Relaxed structures: CsHgGaF6

Shear strain was applied to CsHgGaF6 between [11-20] and [1-100]. The strain is the decrease of the right angle between them, in hundredths of a radian. Indices refer to the conventional cell of the ordered crystal (P312). Only the atoms relaxed in the strained cells.

CsHgGaF6 (P312), relaxed in HSE06 (VASP):
{"group": "P312", "cell": {"a": 5.782, "c": 6.276}, "sites": [["Cs", "1a", 0, 0, 0], ["F", "6l", 0.4077, 0.0513, 0.6742], ["Ga", "1f", "2/3", "1/3", 0.5], ["Hg", "1d", "1/3", "2/3", 0.5]]}

CsHgGaF6 (P312), relaxed in PBEsol (GPAW):
{"group": "P312", "cell": {"a": 5.757, "c": 6.216}, "sites": [["Cs", "1a", 0, 0, 0], ["F", "6l", 0.4041, 0.0484, 0.6795], ["Ga", "1f", "2/3", "1/3", 0.5], ["Hg", "1d", "1/3", "2/3", 0.5]]}

CsHgGaF6 (P312), relaxed in r2SCAN (VASP):
{"group": "P312", "cell": {"a": 5.754, "c": 6.241}, "sites": [["Cs", "1a", 0, 0, 0], ["F", "6l", 0.4059, 0.052, 0.676], ["Ga", "1f", "2/3", "1/3", 0.5], ["Hg", "1d", "1/3", "2/3", 0.5]]}

CsHgGaF6 (P312), +1.5% shear strain between [11-20] and [1-100], relaxed in HSE06 (VASP):
9
Lattice="2.9284 5.0288 0 2.8533 -4.9854 0 0 0 -6.2772" pbc="T T T"
F 3.584 0.273 -4.224
F 1.343 1.794 -4.233
F 3.792 2.982 -4.239
Hg 2.862 -1.647 -3.139
Ga 2.907 1.691 -3.139
F 2.027 2.992 -2.053
F 2.22 0.285 -2.037
F 4.47 1.819 -2.046
Cs 5.778 0.043 0

CsHgGaF6 (P312), +1.5% shear strain between [11-20] and [1-100], relaxed in PBEsol (GPAW):
9
Lattice="2.916 5.0075 0 2.8412 -4.9643 0 0 0 -6.2143" pbc="T T T"
F 3.581 0.255 -4.214
F 1.318 1.782 -4.224
F 3.783 2.986 -4.231
Hg 2.849 -1.64 -3.107
Ga 2.894 1.683 -3.107
F 2.199 0.27 -1.982
F 4.47 1.81 -1.992
F 2.012 2.999 -1.999
Cs 5.756 0.043 0

CsHgGaF6 (P312), +1.5% shear strain between [11-20] and [1-100], relaxed in r2SCAN (VASP):
9
Lattice="2.9141 5.0043 0 2.8394 -4.9611 0 0 0 -6.242" pbc="T T T"
F 3.582 0.273 -4.208
F 1.334 1.769 -4.221
F 3.764 2.974 -4.229
Hg 2.846 -1.64 -3.123
Ga 2.892 1.683 -3.12
F 2.196 0.289 -2.013
F 4.45 1.801 -2.021
F 2.026 2.991 -2.033
Cs 5.752 0.042 -0.001

CsHgGaF6 (P312), +3% shear strain between [11-20] and [1-100], relaxed in HSE06 (VASP):
9
Lattice="2.966 5.0505 0 2.8157 -4.9637 0 0 0 -6.2772" pbc="T T T"
F 3.594 0.289 -4.216
F 1.359 1.804 -4.234
F 3.811 2.999 -4.246
Hg 2.832 -1.624 -3.139
Ga 2.923 1.712 -3.139
F 2.046 3.017 -2.059
F 2.232 0.312 -2.029
F 4.487 1.852 -2.048
Cs 5.775 0.086 0

CsHgGaF6 (P312), +3% shear strain between [11-20] and [1-100], relaxed in PBEsol (GPAW):
9
Lattice="2.9534 5.0291 0 2.8038 -4.9427 0 0 0 -6.2143" pbc="T T T"
F 3.593 0.269 -4.204
F 1.334 1.79 -4.225
F 3.802 3 -4.238
Hg 2.819 -1.618 -3.108
Ga 2.91 1.705 -3.107
F 2.211 0.299 -1.974
F 4.485 1.846 -1.993
F 2.029 3.027 -2.008
Cs 5.754 0.086 -0.001

CsHgGaF6 (P312), +3% shear strain between [11-20] and [1-100], relaxed in r2SCAN (VASP):
9
Lattice="2.9515 5.0259 0 2.802 -4.9396 0 0 0 -6.242" pbc="T T T"
F 3.592 0.284 -4.195
F 1.345 1.772 -4.217
F 3.784 2.98 -4.245
Hg 2.812 -1.615 -3.123
Ga 2.907 1.705 -3.12
F 2.215 0.321 -1.996
F 4.468 1.84 -2.025
F 2.047 3.025 -2.046
Cs 5.748 0.085 -0.001

CsHgGaF6 (P312), +4.5% shear strain between [11-20] and [1-100], relaxed in HSE06 (VASP):
9
Lattice="3.0035 5.0721 0 2.7782 -4.9421 0 0 0 -6.2772" pbc="T T T"
F 3.831 3.015 -4.253
F 3.604 0.304 -4.208
F 1.374 1.814 -4.234
Hg 2.803 -1.601 -3.138
Ga 2.94 1.734 -3.139
F 2.065 3.044 -2.067
F 2.243 0.339 -2.021
F 4.503 1.886 -2.049
Cs 5.772 0.13 0

CsHgGaF6 (P312), +4.5% shear strain between [11-20] and [1-100], relaxed in PBEsol (GPAW):
9
Lattice="2.9908 5.0507 0 2.7664 -4.9211 0 0 0 -6.2143" pbc="T T T"
F 3.607 0.283 -4.193
F 1.35 1.798 -4.227
F 3.822 3.015 -4.245
Hg 2.789 -1.595 -3.109
Ga 2.925 1.726 -3.107
F 2.22 0.327 -1.967
F 4.5 1.884 -1.993
F 2.045 3.054 -2.016
Cs 5.752 0.128 -0.001

CsHgGaF6 (P312), +4.5% shear strain between [11-20] and [1-100], relaxed in r2SCAN (VASP):
9
Lattice="2.9889 5.0474 0 2.7647 -4.918 0 0 0 -6.242" pbc="T T T"
F 3.606 0.298 -4.184
F 1.365 1.786 -4.224
F 3.805 2.996 -4.25
Hg 2.783 -1.593 -3.122
Ga 2.922 1.725 -3.121
F 2.062 3.048 -2.052
F 2.221 0.348 -1.991
F 4.481 1.876 -2.024
Cs 5.748 0.128 0
